Relaxed structures from a DFT study of Ru on Hf's site in HfSiO4 (I41/amd)

They can include metastable forms and reference structures, such as a clean host or a free molecule. Learned potentials proposed many of the starting structures, and made any amorphous part.

A periodic cell (Hf15O64RuSi16, charge -2), relaxed in r2SCAN:
96
Lattice="6.5812 -6.5812 5.9708 6.5812 6.5812 5.9708 -6.5812 -6.5812 5.9708" pbc="T T T"
O -1.223 -1.648 2.666
O 1.223 -1.648 2.666
Si 0 -1.648 3.731
Hf 3.3 1.647 3.732
O 3.308 -2.865 4.14
O 3.31 -0.432 4.141
O 0 -2.867 4.805
O 0 -0.433 4.808
Hf -0.001 -4.938 5.23
Si 3.33 -1.649 5.235
O -4.501 -4.94 5.634
O -2.073 -4.937 5.649
O 2.074 -4.938 5.648
O 4.501 -4.94 5.633
O 2.075 1.64 5.648
O 4.502 1.643 5.633
O 2.062 -1.649 6.275
O 4.49 -1.649 6.343
Si -3.297 -4.938 6.72
Si 3.297 -4.938 6.719
Hf 0 -1.649 6.708
Si 3.297 1.64 6.72
Hf 6.583 4.935 6.71
O 0 -6.144 7.142
O 6.582 -3.766 7.132
O 0 -3.719 7.114
O 6.582 0.47 7.13
O 6.581 -6.183 7.159
Ru 6.582 -1.649 7.212
O 6.581 2.889 7.163
O -3.297 -6.159 7.792
O 3.298 -6.158 7.793
O -3.292 -3.731 7.803
O 3.292 -3.732 7.803
O 3.292 0.434 7.803
O 3.299 2.86 7.794
Hf -3.28 -8.23 8.215
Hf 3.279 -8.23 8.217
Si 6.582 -4.951 8.218
Si 0 -4.921 8.216
Hf 3.291 -1.65 8.182
Si 6.582 1.654 8.218
O -1.219 -8.232 8.581
O 1.219 -8.231 8.581
O -1.21 -1.65 8.613
O 1.21 -1.65 8.612
O 5.23 -1.651 8.832
O 7.933 -1.652 8.833
O -1.235 -4.877 9.261
O 1.235 -4.878 9.261
O 5.365 -4.945 9.308
O 7.797 -4.945 9.31
O 5.364 1.645 9.308
O 7.798 1.645 9.309
Si 0 -8.231 9.698
Hf 3.28 -4.934 9.708
Si 0 -1.649 9.709
Si 6.581 -1.65 9.744
Hf 3.279 1.637 9.709
Hf 9.883 1.637 9.704
O 3.274 -9.447 10.11
O 3.272 -7.013 10.111
O 3.238 -2.878 10.137
O 9.926 -2.877 10.137
O 3.238 -0.42 10.137
O 9.926 -0.421 10.137
O -0.001 -9.565 10.562
O 0 -6.894 10.558
O -0.001 -2.868 10.787
O 6.581 -2.877 10.818
O 0 -0.43 10.786
O 6.582 -0.422 10.818
Hf 0.002 -11.445 11.209
Si 3.251 -8.23 11.206
Hf 0.002 -5.016 11.208
Hf 6.58 -4.942 11.202
Si 3.273 -1.649 11.193
Si 9.89 -1.649 11.193
O 2.08 -4.938 11.605
O 4.507 -4.942 11.62
O 4.52 -8.231 12.245
O 2.09 -8.23 12.312
O 2.074 -1.649 12.291
O 4.503 -1.649 12.258
O 8.66 -1.649 12.258
O 11.089 -1.649 12.292
Si 3.284 -4.942 12.691
Hf 6.581 -1.651 12.708
O 6.582 -6.161 13.086
O 6.582 -3.736 13.112
O 3.289 -6.149 13.774
O 3.283 -3.721 13.764
Hf 3.29 -8.23 14.15
Si 6.581 -4.958 14.187
O 5.347 -5 15.233
O 7.816 -5 15.232

A periodic cell (Hf15O64RuSi16, charge -2, atomic moments summing to 1.9 μB), relaxed in r2SCAN:
96
Lattice="6.5812 -6.5812 5.9708 6.5812 6.5812 5.9708 -6.5812 -6.5812 5.9708" pbc="T T T"
O -1.224 -1.65 2.669
O 1.224 -1.649 2.67
Si 0 -1.649 3.734
Hf 3.297 1.647 3.735
O 3.308 -2.863 4.151
O 3.309 -0.435 4.152
O 0 -2.871 4.802
O 0 -0.427 4.802
Hf 0 -4.945 5.232
Si 3.307 -1.649 5.249
O -4.497 -4.945 5.634
O -2.072 -4.934 5.649
O 2.073 -4.934 5.648
O 4.497 -4.945 5.633
O 2.073 1.637 5.648
O 4.497 1.647 5.633
O 2.043 -1.649 6.28
O 4.452 -1.65 6.379
Si -3.295 -4.937 6.723
Si 3.295 -4.936 6.722
Hf 0 -1.648 6.722
Si 3.295 1.638 6.722
Hf 6.583 4.934 6.719
Ru 6.582 -1.649 6.911
O 6.581 -3.777 7.065
O 0 -3.717 7.116
O 6.582 0.48 7.065
O 6.581 -6.184 7.166
O 0 -6.143 7.153
O 6.581 2.887 7.167
O -3.296 -6.158 7.798
O 3.296 -6.157 7.798
O -3.289 -3.73 7.808
O 3.29 -3.731 7.808
O 3.289 0.432 7.808
O 3.298 2.858 7.798
Hf -3.281 -8.23 8.215
Hf 3.28 -8.23 8.217
Si 0 -4.917 8.217
Si 6.582 -4.926 8.199
Hf 3.316 -1.649 8.212
Si 6.582 1.629 8.199
O -1.223 -8.231 8.576
O 1.223 -8.23 8.575
O -1.215 -1.649 8.624
O 1.215 -1.65 8.624
O 7.895 -1.652 8.853
O 5.268 -1.645 8.851
O -1.233 -4.873 9.266
O 1.234 -4.873 9.265
O 5.366 -4.918 9.296
O 7.796 -4.917 9.297
O 5.366 1.619 9.296
O 7.796 1.62 9.297
Si 0 -8.23 9.678
Hf 3.283 -4.933 9.709
Si 0 -1.649 9.711
Hf 3.281 1.635 9.71
Hf 9.881 1.635 9.705
Si 6.581 -1.65 9.771
O 3.274 -9.445 10.121
O 3.274 -7.016 10.122
O 3.24 -2.877 10.143
O 9.926 -2.878 10.143
O 3.238 -0.42 10.143
O 9.924 -0.421 10.143
O 0 -9.561 10.549
O 0 -6.899 10.548
O -0.001 -2.865 10.793
O 0 -0.433 10.793
O 6.578 -2.875 10.851
O 6.584 -0.424 10.851
Hf 0.001 -11.467 11.199
Si 3.274 -8.23 11.219
Hf 0.002 -4.993 11.199
Hf 6.58 -4.935 11.202
Si 3.273 -1.649 11.2
Si 9.89 -1.649 11.2
O 2.085 -4.934 11.605
O 4.509 -4.946 11.62
O 2.128 -8.23 12.348
O 4.539 -8.231 12.25
O 8.665 -1.651 12.266
O 2.072 -1.65 12.296
O 4.498 -1.647 12.265
O 11.091 -1.649 12.297
Si 3.287 -4.943 12.694
Hf 6.581 -1.65 12.709
O 6.582 -6.161 13.087
O 6.582 -3.736 13.124
O 3.291 -6.15 13.779
O 3.285 -3.722 13.769
Hf 3.265 -8.23 14.18
Si 6.581 -4.962 14.188
O 5.348 -5.006 15.237
O 7.815 -5.006 15.236

A periodic cell (Hf15O64RuSi16, atomic moments summing to 1.9 μB), relaxed in r2SCAN:
96
Lattice="6.5812 -6.5812 5.9708 6.5812 6.5812 5.9708 -6.5812 -6.5812 5.9708" pbc="T T T"
O -1.227 -1.65 2.652
O 1.215 -1.65 2.653
Si -0.006 -1.651 3.72
Hf 3.291 1.639 3.733
O 3.33 -2.866 4.157
O 3.334 -0.435 4.157
O -0.005 -2.862 4.808
O -0.005 -0.443 4.811
Hf -0.006 -4.93 5.238
Si 3.374 -1.65 5.239
O -4.515 -4.947 5.634
O -2.082 -4.935 5.644
O 2.071 -4.934 5.643
O 4.503 -4.948 5.632
O 2.07 1.634 5.644
O 4.502 1.649 5.631
O 2.132 -1.651 6.308
O 4.598 -1.65 6.338
Si -3.306 -4.938 6.719
Si 3.294 -4.937 6.718
Hf -0.007 -1.649 6.69
Si 3.293 1.638 6.717
Hf 6.577 4.932 6.71
O -0.006 -6.14 7.145
O 6.576 -6.128 7.134
O -0.006 -3.706 7.108
O 6.573 -3.686 7.127
Ru 6.571 -1.661 7.075
O 6.574 0.377 7.121
O 6.575 2.824 7.137
O -3.299 -6.153 7.802
O 3.286 -6.152 7.802
O -3.322 -3.715 7.792
O 3.314 -3.715 7.792
O 3.309 0.416 7.792
O 3.291 2.851 7.803
Hf -3.282 -8.232 8.213
Hf 3.269 -8.232 8.215
Si -0.006 -4.911 8.207
Si 6.575 -4.921 8.218
Hf 3.242 -1.65 8.213
Si 6.576 1.61 8.214
O -1.223 -8.239 8.595
O 1.212 -8.239 8.594
O -1.215 -1.651 8.61
O 1.201 -1.651 8.61
O 5.362 -1.644 8.691
O 7.786 -1.646 8.688
O -1.237 -4.862 9.261
O 1.226 -4.861 9.26
O 5.36 -4.926 9.3
O 7.79 -4.923 9.3
O 5.36 1.615 9.298
O 7.791 1.614 9.298
Si -0.005 -8.228 9.704
Hf 3.277 -4.942 9.708
Si -0.007 -1.648 9.709
Hf 3.276 1.643 9.708
Hf 9.874 1.643 9.703
Si 6.576 -1.65 9.797
O 3.24 -9.448 10.128
O 3.237 -7.016 10.127
O 3.289 -2.859 10.11
O 9.861 -2.86 10.11
O 3.285 -0.439 10.111
O 9.864 -0.439 10.111
O -0.005 -9.528 10.634
O -0.005 -6.905 10.593
O -0.007 -2.861 10.789
O 6.575 -2.878 10.821
O -0.007 -0.433 10.785
O 6.577 -0.426 10.828
Hf -0.004 -11.479 11.168
Si 3.197 -8.231 11.21
Hf -0.004 -4.979 11.166
Hf 6.575 -4.954 11.21
Si 3.281 -1.65 11.199
Si 9.869 -1.65 11.199
O 2.067 -4.933 11.603
O 4.499 -4.946 11.615
O 1.977 -8.232 12.311
O 4.442 -8.232 12.276
O 2.068 -1.651 12.277
O 8.65 -1.65 12.271
O 11.083 -1.65 12.277
O 4.502 -1.649 12.27
Si 3.276 -4.943 12.689
Hf 6.575 -1.653 12.745
O 6.576 -6.176 13.085
O 6.576 -3.743 13.109
O 3.262 -6.166 13.763
O 3.278 -3.729 13.773
Hf 3.323 -8.231 14.178
Si 6.575 -4.966 14.177
O 5.348 -5 15.237
O 7.804 -5.001 15.235

A periodic cell (Hf15O64RuSi16, atomic moments summing to 3.9 μB), relaxed in r2SCAN:
96
Lattice="6.5812 -6.5812 5.9708 6.5812 6.5812 5.9708 -6.5812 -6.5812 5.9708" pbc="T T T"
O -1.222 -1.65 2.656
O 1.211 -1.65 2.656
Si -0.006 -1.65 3.734
Hf 3.289 1.644 3.732
O 3.318 -2.866 4.154
O 3.318 -0.434 4.155
O -0.006 -2.868 4.809
O -0.006 -0.432 4.81
Hf -0.007 -4.946 5.231
Si 3.331 -1.65 5.235
O -4.517 -4.933 5.642
O -2.083 -4.936 5.64
O 2.072 -4.937 5.638
O 4.505 -4.933 5.641
O 2.072 1.637 5.638
O 4.505 1.633 5.641
O 2.104 -1.65 6.305
O 4.541 -1.65 6.356
Si -3.301 -4.936 6.721
Si 3.289 -4.937 6.721
Hf -0.006 -1.648 6.713
Si 3.289 1.637 6.72
Hf 6.577 4.933 6.727
Ru 6.577 -1.65 6.753
O -0.006 -6.146 7.137
O 6.575 -6.107 7.13
O -0.006 -3.714 7.121
O 6.575 -3.663 7.096
O 6.575 0.364 7.096
O 6.575 2.808 7.131
O -3.301 -6.155 7.801
O 3.289 -6.154 7.801
O -3.3 -3.719 7.8
O 3.288 -3.721 7.8
O 3.289 0.42 7.8
O 3.29 2.854 7.801
Hf -3.286 -8.231 8.209
Hf 3.274 -8.231 8.212
Si -0.006 -4.925 8.206
Si 6.575 -4.889 8.209
Hf 3.283 -1.65 8.236
Si 6.576 1.59 8.209
O -1.224 -8.23 8.597
O 1.212 -8.23 8.596
O -1.218 -1.651 8.62
O 1.206 -1.65 8.619
O 5.318 -1.65 8.729
O 7.832 -1.65 8.728
O -1.226 -4.905 9.279
O 1.214 -4.905 9.279
O 5.358 -4.9 9.285
O 7.792 -4.9 9.286
O 5.358 1.6 9.285
O 7.793 1.6 9.286
Si -0.006 -8.231 9.681
Hf 3.28 -4.937 9.707
Si 6.575 -1.65 9.743
Si -0.006 -1.65 9.706
Hf 3.278 1.637 9.707
Hf 9.872 1.637 9.702
O 3.252 -9.448 10.125
O 3.252 -7.014 10.126
O 3.255 -2.87 10.131
O 9.896 -2.87 10.131
O 3.256 -0.429 10.131
O 9.896 -0.43 10.131
O -0.006 -9.495 10.68
O -0.006 -6.968 10.682
O -0.007 -2.862 10.792
O 6.576 -2.869 10.82
O -0.006 -0.438 10.792
O 6.576 -0.431 10.82
Hf -0.004 -11.513 11.17
Si 3.239 -8.231 11.205
Hf -0.004 -4.95 11.171
Hf 6.574 -4.934 11.202
Si 3.271 -1.65 11.203
Si 9.88 -1.65 11.204
O 2.064 -4.948 11.613
O 4.498 -4.944 11.61
O 2.028 -8.231 12.325
O 4.466 -8.232 12.275
O 2.06 -1.65 12.288
O 4.493 -1.649 12.273
O 8.659 -1.65 12.274
O 11.092 -1.65 12.289
Si 3.281 -4.945 12.692
Hf 6.575 -1.651 12.699
O 6.576 -6.166 13.091
O 6.576 -3.735 13.108
O 3.281 -6.162 13.77
O 3.28 -3.726 13.772
Hf 3.286 -8.231 14.204
Si 6.575 -4.956 14.177
O 7.796 -4.976 15.249
O 5.355 -4.976 15.25

A periodic cell (Hf15O64RuSi16, charge +2, atomic moments summing to 1.9 μB), relaxed in r2SCAN:
96
Lattice="6.5812 -6.5812 5.9708 6.5812 6.5812 5.9708 -6.5812 -6.5812 5.9708" pbc="T T T"
O -1.217 -1.646 2.649
O 1.218 -1.646 2.65
Si 0 -1.639 3.726
Hf 3.281 1.64 3.728
O 3.356 -2.863 4.155
O 3.333 -0.426 4.157
O 0.001 -2.846 4.824
O 0 -0.428 4.81
Hf 0 -4.92 5.237
Si 3.369 -1.645 5.218
O 4.509 -4.95 5.633
O -4.509 -4.948 5.634
O -2.074 -4.929 5.638
O 2.075 -4.93 5.636
O 2.081 1.643 5.632
O 4.522 1.639 5.641
O 2.169 -1.649 6.318
O 4.636 -1.642 6.327
Si -3.294 -4.936 6.716
Si 3.294 -4.936 6.716
Hf 0 -1.641 6.69
Si 3.296 1.641 6.717
Hf 6.583 4.957 6.728
Ru 6.583 -1.55 6.827
O 0.002 -6.143 7.112
O 6.581 -6.081 7.127
O 0 -3.706 7.146
O 6.583 -3.615 7.089
O 6.58 0.391 7.125
O 6.582 2.822 7.114
O -3.294 -6.148 7.803
O 3.293 -6.147 7.805
O -3.3 -3.708 7.791
O 3.301 -3.709 7.79
O 3.32 0.41 7.785
O 3.287 2.856 7.802
Hf -3.288 -8.226 8.206
Hf 3.288 -8.226 8.208
Si 0 -4.943 8.204
Si 6.582 -4.859 8.202
Hf 3.224 -1.648 8.236
Si 6.582 1.651 8.233
O -1.213 -8.178 8.636
O 1.213 -8.186 8.636
O -1.205 -1.643 8.611
O 1.205 -1.643 8.61
O 5.419 -1.634 8.552
O 7.745 -1.628 8.553
O -1.205 -4.97 9.303
O 1.206 -4.968 9.303
O 5.366 -4.882 9.279
O 7.797 -4.883 9.28
O 5.361 1.639 9.289
O 7.802 1.637 9.29
Si -0.001 -8.289 9.706
Hf 3.299 -4.941 9.702
Si 0.001 -1.65 9.702
Si 6.581 -1.636 9.727
Hf 3.28 1.645 9.706
Hf 9.883 1.644 9.702
O 3.228 -9.445 10.125
O 3.248 -7.006 10.128
O 3.306 -2.855 10.104
O 9.857 -2.854 10.105
O 3.326 -0.443 10.102
O 9.839 -0.446 10.102
O -0.01 -9.572 10.656
O -0.001 -2.868 10.776
O 6.584 -2.854 10.768
O 0.001 -0.455 10.797
O 6.579 -0.416 10.765
O 0.003 -7.147 10.921
Hf 0.001 -11.559 11.171
Si 3.213 -8.225 11.187
Hf 0.002 -4.889 11.171
Hf 6.581 -4.94 11.193
Si 3.297 -1.648 11.201
Si 9.866 -1.648 11.205
O 2.06 -4.941 11.614
O 4.501 -4.938 11.603
O 1.946 -8.228 12.297
O 4.413 -8.23 12.288
O 2.072 -1.646 12.268
O 4.512 -1.65 12.28
O 8.65 -1.647 12.282
O 11.092 -1.645 12.27
Si 3.286 -4.941 12.689
Hf 6.58 -1.639 12.713
O 6.583 -6.166 13.076
O 6.58 -3.721 13.11
O 3.261 -6.172 13.755
O 3.296 -3.725 13.773
Hf 3.357 -8.228 14.203
Si 6.581 -4.958 14.169
O 5.358 -5.001 15.24
O 7.805 -4.997 15.24

A periodic cell (Hf15O64RuSi16, charge -4), relaxed in r2SCAN:
96
Lattice="6.5812 -6.5812 5.9708 6.5812 6.5812 5.9708 -6.5812 -6.5812 5.9708" pbc="T T T"
O -1.234 -1.622 2.7
O 1.235 -1.621 2.701
Hf 3.299 1.652 3.75
Si 0 -1.619 3.753
O 3.297 -2.869 4.124
O 3.305 -0.428 4.165
O 0 -2.834 4.83
O 0.001 -0.396 4.825
Hf -0.001 -4.91 5.235
Si 3.295 -1.667 5.231
O -4.51 -4.884 5.648
O 4.51 -4.884 5.645
O 4.5 1.69 5.627
O -2.077 -4.923 5.67
O 2.079 -4.924 5.667
O 2.091 1.625 5.659
Ru 6.582 -1.95 6.069
O 4.474 -1.757 6.314
O 2.06 -1.628 6.293
Si -3.302 -4.918 6.732
Si 3.303 -4.919 6.731
Si 3.313 1.633 6.726
Hf 6.583 4.99 6.718
Hf -0.001 -1.546 6.767
O 0.001 -6.098 7.129
O 0.001 -3.675 7.143
O 6.581 0.558 7.105
O 6.581 -3.75 7.157
O 6.581 2.974 7.205
O 6.581 -6.185 7.253
O -3.32 -6.147 7.798
O 3.321 -6.146 7.798
O -3.28 -3.726 7.831
O 3.281 -3.728 7.831
O 3.413 0.406 7.772
O 3.276 2.851 7.8
Hf -3.261 -8.223 8.224
Hf 3.262 -8.223 8.229
Si 0 -4.893 8.223
Hf 3.378 -1.649 8.213
Si 6.582 1.696 8.217
Si 6.582 -4.923 8.255
O -1.229 -8.126 8.606
O 1.229 -8.13 8.606
O -1.222 -1.614 8.642
O 1.223 -1.613 8.641
O 5.263 -1.653 8.829
O 7.9 -1.654 8.83
O 1.348 1.296 9.181
O -1.234 -4.894 9.269
O 1.236 -4.894 9.268
O 5.358 -4.9 9.333
O 7.805 -4.9 9.334
O 5.368 1.683 9.319
O 7.794 1.683 9.321
O -0.005 -10.072 9.545
Hf 3.283 -4.928 9.727
Si 0.001 -1.592 9.736
Si 6.581 -1.629 9.72
Hf 3.264 1.609 9.702
Hf 9.899 1.609 9.695
Si 0 -8.398 9.767
O 3.287 -9.45 10.095
O 3.277 -7.009 10.135
O 3.242 -2.876 10.156
O 9.921 -2.875 10.156
O 3.288 -0.421 10.169
O 9.874 -0.423 10.169
O 0 -6.905 10.632
O -0.001 -2.847 10.786
O 6.582 -2.838 10.835
O 6.583 -0.398 10.823
O -0.001 -0.412 10.859
Hf 0.002 -11.219 11.24
Si 3.288 -8.248 11.201
Hf 0.003 -5 11.25
Si 3.286 -1.652 11.212
Si 9.877 -1.652 11.214
Hf 6.58 -4.898 11.27
O 4.492 -4.957 11.632
O 2.082 -4.891 11.599
O 2.107 -8.34 12.282
O 4.523 -8.208 12.261
O 2.088 -1.646 12.309
O 4.506 -1.649 12.284
O 8.658 -1.649 12.286
O 11.075 -1.646 12.311
Si 3.269 -4.949 12.698
Hf 6.579 -1.615 12.73
O 6.584 -6.072 13.101
O 6.583 -3.709 13.065
O 3.165 -6.177 13.742
O 3.306 -3.729 13.77
Hf 3.204 -8.228 14.178
Si 6.579 -4.817 14.314
O 5.231 -5.291 15.15

A periodic cell (Hf15O64RuSi16, charge -3, atomic moments summing to 1 μB), relaxed in r2SCAN:
96
Lattice="6.5812 -6.5812 5.9708 6.5812 6.5812 5.9708 -6.5812 -6.5812 5.9708" pbc="T T T"
O -1.23 -1.614 2.698
O 1.231 -1.613 2.699
Hf 3.296 1.656 3.747
Si 0 -1.611 3.758
O 3.302 -2.869 4.131
O 3.301 -0.424 4.162
O 0 -2.822 4.84
O 0 -0.387 4.828
Hf -0.001 -4.909 5.237
Si 3.303 -1.66 5.225
O -4.515 -4.906 5.641
O 4.515 -4.906 5.641
O 4.499 1.692 5.63
O -2.083 -4.921 5.663
O 2.083 -4.921 5.662
O 2.087 1.63 5.652
Ru 6.583 -1.903 6.098
O 4.523 -1.738 6.284
O 2.087 -1.627 6.304
Si -3.304 -4.92 6.73
Si 3.304 -4.92 6.729
Si 3.307 1.635 6.725
Hf 6.582 4.972 6.742
Hf 0 -1.543 6.764
O 0 -6.096 7.131
O 6.583 -3.754 7.058
O 0 -3.672 7.145
O 6.577 0.572 7.104
O 6.581 -6.165 7.217
O 6.582 2.976 7.205
O -3.315 -6.143 7.8
O 3.314 -6.142 7.8
O -3.292 -3.716 7.815
O 3.291 -3.716 7.815
O 3.403 0.406 7.773
O 3.263 2.849 7.806
Hf -3.261 -8.221 8.226
Hf 3.261 -8.22 8.227
Si 0 -4.892 8.225
Si 6.582 -4.891 8.223
Hf 3.375 -1.644 8.23
Si 6.581 1.7 8.223
O -1.228 -8.135 8.621
O 1.229 -8.135 8.618
O -1.223 -1.619 8.642
O 1.223 -1.619 8.642
O 5.267 -1.662 8.822
O 7.896 -1.661 8.823
O 1.326 1.275 9.217
O -1.231 -4.897 9.278
O 1.232 -4.895 9.276
O 5.36 -4.875 9.303
O 7.802 -4.876 9.304
O 5.368 1.691 9.322
O 7.794 1.688 9.322
O 0.004 -10.077 9.642
Hf 3.285 -4.924 9.721
Si 0 -1.617 9.724
Si 6.581 -1.626 9.721
Hf 3.277 1.611 9.7
Hf 9.886 1.611 9.697
Si 0.001 -8.394 9.761
O 3.281 -9.45 10.101
O 3.282 -7.005 10.131
O 3.239 -2.874 10.154
O 9.925 -2.873 10.154
O 3.29 -0.422 10.166
O 9.875 -0.423 10.166
O 0.004 -6.925 10.664
O -0.001 -2.846 10.796
O 6.582 -2.831 10.844
O 6.581 -0.394 10.821
O -0.001 -0.429 10.854
Hf 0 -11.476 11.18
Si 3.279 -8.24 11.195
Si 3.286 -1.651 11.215
Si 9.878 -1.651 11.215
Hf 0.002 -4.978 11.258
Hf 6.58 -4.887 11.265
O 4.495 -4.951 11.623
O 2.082 -4.89 11.603
O 2.059 -8.32 12.253
O 4.496 -8.209 12.274
O 2.083 -1.64 12.309
O 4.503 -1.647 12.291
O 8.66 -1.647 12.291
O 11.08 -1.641 12.31
Si 3.275 -4.947 12.696
Hf 6.581 -1.609 12.729
O 6.582 -6.063 13.104
O 6.582 -3.699 13.094
O 3.179 -6.175 13.744
O 3.319 -3.732 13.776
Hf 3.207 -8.224 14.197
Si 6.582 -4.819 14.319
O 5.257 -5.304 15.189

A periodic cell (Hf15O64RuSi16, charge -1, atomic moments summing to 1 μB), relaxed in r2SCAN:
96
Lattice="6.5812 -6.5812 5.9708 6.5812 6.5812 5.9708 -6.5812 -6.5812 5.9708" pbc="T T T"
O -1.228 -1.651 2.659
O 1.217 -1.65 2.659
Si -0.006 -1.651 3.725
Hf 3.29 1.641 3.731
O 3.315 -0.434 4.15
O 3.312 -2.865 4.15
O -0.006 -2.864 4.808
O -0.006 -0.44 4.811
Hf -0.006 -4.932 5.232
Si 3.345 -1.649 5.239
O -4.505 -4.956 5.629
O 4.494 -4.957 5.628
O -2.078 -4.935 5.647
O 2.067 -4.935 5.646
O 2.066 1.635 5.646
O 4.493 1.658 5.627
O 2.093 -1.65 6.298
O 4.533 -1.648 6.341
Si -3.303 -4.941 6.718
Si 3.291 -4.94 6.717
Hf -0.006 -1.65 6.703
Si 3.29 1.641 6.717
Hf 6.577 4.931 6.705
O 6.575 -6.173 7.149
O -0.006 -6.143 7.147
O 6.574 -3.755 7.112
O -0.006 -3.713 7.112
Ru 6.575 -1.66 7.074
O 6.574 0.446 7.105
O 6.575 2.868 7.151
O -3.299 -6.157 7.797
O 3.287 -6.156 7.798
O -3.312 -3.724 7.795
O 3.301 -3.725 7.795
O 3.297 0.426 7.796
O 3.291 2.857 7.798
Hf -3.284 -8.231 8.214
Hf 3.272 -8.231 8.217
Si -0.006 -4.917 8.213
Si 6.576 -4.943 8.212
Hf 3.276 -1.65 8.194
Si 6.576 1.632 8.208
O -1.225 -8.238 8.592
O 1.213 -8.238 8.592
O -1.22 -1.651 8.614
O 1.207 -1.651 8.613
O 5.342 -1.647 8.719
O 7.808 -1.648 8.718
O -1.239 -4.87 9.262
O 1.227 -4.87 9.261
O 5.361 -4.94 9.302
O 7.79 -4.939 9.303
O 5.361 1.632 9.301
O 7.79 1.631 9.301
Si -0.006 -8.229 9.702
Hf 3.278 -4.939 9.706
Si -0.006 -1.649 9.706
Hf 3.277 1.641 9.706
Hf 9.873 1.641 9.702
Si 6.576 -1.651 9.786
O 3.258 -9.447 10.121
O 3.256 -7.015 10.12
O 3.286 -2.864 10.113
O 9.866 -2.864 10.113
O 3.283 -0.434 10.114
O 9.868 -0.435 10.114
O -0.006 -9.534 10.618
O -0.006 -6.901 10.581
O -0.007 -2.865 10.785
O 6.575 -2.877 10.826
O -0.007 -0.431 10.782
O 6.576 -0.427 10.83
Hf -0.004 -11.466 11.196
Si 3.225 -8.231 11.21
Hf -0.004 -4.992 11.194
Hf 6.574 -4.951 11.204
Si 3.282 -1.649 11.193
Si 9.869 -1.65 11.194
O 2.076 -4.924 11.599
O 4.503 -4.946 11.618
O 2.037 -8.229 12.311
O 4.478 -8.231 12.267
O 2.071 -1.651 12.275
O 11.08 -1.65 12.276
O 4.502 -1.649 12.267
O 8.65 -1.65 12.268
Si 3.279 -4.94 12.689
Hf 6.575 -1.652 12.736
O 6.576 -6.169 13.088
O 6.576 -3.74 13.112
O 3.272 -6.156 13.767
O 3.278 -3.724 13.769
Hf 3.292 -8.23 14.161
Si 6.575 -4.961 14.183
O 5.345 -4.996 15.237
O 7.806 -4.996 15.237

A periodic cell (Hf15O64RuSi16, charge -1, atomic moments summing to 2.9 μB), relaxed in r2SCAN:
96
Lattice="6.5812 -6.5812 5.9708 6.5812 6.5812 5.9708 -6.5812 -6.5812 5.9708" pbc="T T T"
O -1.225 -1.65 2.661
O 1.213 -1.65 2.662
Si -0.006 -1.65 3.735
Hf 3.288 1.645 3.732
O 3.305 -2.865 4.149
O 3.306 -0.435 4.15
O -0.006 -2.869 4.808
O -0.006 -0.431 4.808
Hf -0.006 -4.946 5.227
Si 3.311 -1.65 5.239
O -4.508 -4.943 5.637
O -2.079 -4.936 5.644
O 2.068 -4.937 5.643
O 4.496 -4.943 5.636
O 2.068 1.637 5.643
O 4.496 1.644 5.636
O 2.069 -1.65 6.295
O 4.487 -1.65 6.358
Si -3.299 -4.939 6.721
Si 3.287 -4.939 6.721
Ru 6.576 -1.65 6.728
Hf -0.006 -1.649 6.719
Si 3.287 1.639 6.721
Hf 6.577 4.933 6.722
O 6.575 -6.153 7.145
O -0.005 -6.149 7.142
O -0.006 -3.719 7.123
O 6.575 -3.733 7.086
O 6.575 0.434 7.085
O 6.575 2.854 7.146
O -3.3 -6.159 7.798
O 3.288 -6.158 7.798
O -3.293 -3.728 7.805
O 3.281 -3.729 7.805
O 3.281 0.429 7.805
O 3.29 2.857 7.798
Hf -3.29 -8.231 8.212
Hf 3.278 -8.231 8.214
Si -0.006 -4.927 8.212
Si 6.576 -4.913 8.202
Hf 3.305 -1.65 8.219
Si 6.576 1.614 8.203
O -1.226 -8.231 8.59
O 1.214 -8.231 8.589
O -1.221 -1.651 8.623
O 1.209 -1.651 8.623
O 5.3 -1.649 8.758
O 7.85 -1.65 8.759
O -1.229 -4.905 9.278
O 1.218 -4.905 9.277
O 5.36 -4.919 9.29
O 7.79 -4.919 9.292
O 5.36 1.619 9.29
O 7.791 1.619 9.291
Si -0.006 -8.231 9.677
Hf 3.281 -4.936 9.708
Si 6.575 -1.65 9.738
Si -0.006 -1.65 9.707
Hf 3.279 1.636 9.708
Hf 9.871 1.637 9.703
O 3.265 -9.446 10.12
O 3.265 -7.016 10.121
O 3.252 -2.873 10.134
O 9.899 -2.873 10.134
O 3.253 -0.426 10.134
O 9.899 -0.427 10.134
O -0.006 -9.508 10.652
O -0.006 -6.954 10.651
O -0.007 -2.866 10.79
O 6.575 -2.871 10.822
O -0.006 -0.434 10.79
O 6.575 -0.429 10.823
Hf -0.004 -11.496 11.194
Si 3.26 -8.231 11.21
Hf -0.004 -4.966 11.193
Hf 6.574 -4.936 11.198
Si 3.272 -1.65 11.2
Si 9.879 -1.65 11.201
O 2.073 -4.938 11.608
O 4.502 -4.945 11.615
O 2.083 -8.231 12.328
O 4.501 -8.232 12.265
O 2.063 -1.65 12.288
O 8.657 -1.65 12.271
O 11.088 -1.65 12.289
O 4.494 -1.65 12.27
Si 3.283 -4.943 12.692
Hf 6.575 -1.651 12.693
O 6.576 -6.162 13.094
O 6.576 -3.732 13.112
O 3.288 -6.153 13.775
O 3.28 -3.723 13.769
Hf 3.263 -8.231 14.187
Si 6.575 -4.954 14.182
O 5.352 -4.975 15.249
O 7.799 -4.975 15.248
